Relaxed structures: NbSSe

One point defect at a time was put into NbSSe: S vacancy (site 1 of 4); S vacancy (site 2 of 4); Cu interstitial. The perfect cell has 36 atoms. Its lattice was held, and the atoms relaxed.

A neutral S vacancy (site 1 of 4) in NbSSe (P3m1), 36-atom cell, relaxed in PBE+D3(BJ):
{"group": "P31m", "cell": {"a": 5.834, "c": 24.401}, "sites": [["Nb", "1a", 0, 0, 0.3644], ["Nb", "1a", 0, 0, 0.8781], ["Nb", "2b", "1/3", "2/3", 0.3652], ["Nb", "2b", "1/3", "2/3", 0.8777], ["Nb", "3c", 0, 0.3333, 0.6271], ["Nb", "3c", 0, 0.3753, 0.1272], ["S", "2b", "1/3", "2/3", 0.1922], ["S", "3c", 0, 0.3329, 0.8148], ["S", "3c", 0, 0.3331, 0.9412], ["S", "3c", 0, 0.3332, 0.3031], ["Se", "1a", 0, 0, 0.0777], ["Se", "1a", 0, 0, 0.5572], ["Se", "1a", 0, 0, 0.6969], ["Se", "2b", "1/3", "2/3", 0.0541], ["Se", "2b", "1/3", "2/3", 0.5573], ["Se", "2b", "1/3", "2/3", 0.6968], ["Se", "3c", 0, 0.3332, 0.4358]]}

A neutral S vacancy (site 2 of 4) in NbSSe (P3m1), 36-atom cell, relaxed in PBE+D3(BJ):
{"group": "P31m", "cell": {"a": 5.834, "c": 24.401}, "sites": [["Nb", "1a", 0, 0, 0.1307], ["Nb", "1a", 0, 0, 0.628], ["Nb", "2b", "1/3", "2/3", 0.1299], ["Nb", "2b", "1/3", "2/3", 0.6277], ["Nb", "3c", 0, 0.6259, 0.3678], ["Nb", "3c", 0, 0.6666, 0.8774], ["S", "1a", 0, 0, 0.814], ["S", "1a", 0, 0, 0.9404], ["S", "2b", "1/3", "2/3", 0.3029], ["S", "2b", "1/3", "2/3", 0.814], ["S", "2b", "1/3", "2/3", 0.9404], ["S", "3c", 0, 0.6669, 0.1921], ["Se", "1a", 0, 0, 0.4182], ["Se", "2b", "1/3", "2/3", 0.4409], ["Se", "3c", 0, 0.6664, 0.6971], ["Se", "3c", 0, 0.6669, 0.0592], ["Se", "3c", 0, 0.6674, 0.5576]]}

A neutral Cu interstitial in NbSSe (P3m1), 36-atom cell, relaxed in PBE+D3(BJ):
37
Lattice="5.0528 2.9172 0 -5.0528 2.9172 0 0 0 24.4009" pbc="T T T"
Se 0 3.825 1.245
Se 3.368 3.825 1.245
Se -3.369 3.825 1.295
Nb -0.037 1.902 2.964
Nb -1.647 4.819 2.964
Nb 1.684 4.756 2.965
S -3.369 3.827 4.414
S 0 3.826 4.512
S 3.369 3.826 4.512
Cu -3.369 3.849 6.539
S -0.041 1.929 7.632
S -1.644 4.846 7.632
S 1.684 4.775 7.634
Nb -3.369 3.851 9.2
Nb 0 3.851 9.163
Nb 3.369 3.851 9.163
Se -0.003 1.908 10.881
Se -1.681 4.825 10.881
Se 1.684 4.82 10.881
Se -3.369 3.855 13.703
Se 0 3.855 13.703
Se 3.369 3.855 13.703
Nb 0 1.91 15.401
Nb -1.685 4.827 15.401
Nb 1.684 4.828 15.401
Se -3.369 3.853 17.091
Se 0 3.853 17.091
Se 3.369 3.853 17.091
S 0 1.873 19.835
S -1.684 4.79 19.835
S 1.684 4.79 19.835
Nb -3.369 3.816 21.37
Nb 0 3.816 21.37
Nb 3.369 3.816 21.37
S 0 1.871 22.903
S -1.685 4.788 22.903
S 1.684 4.788 22.903
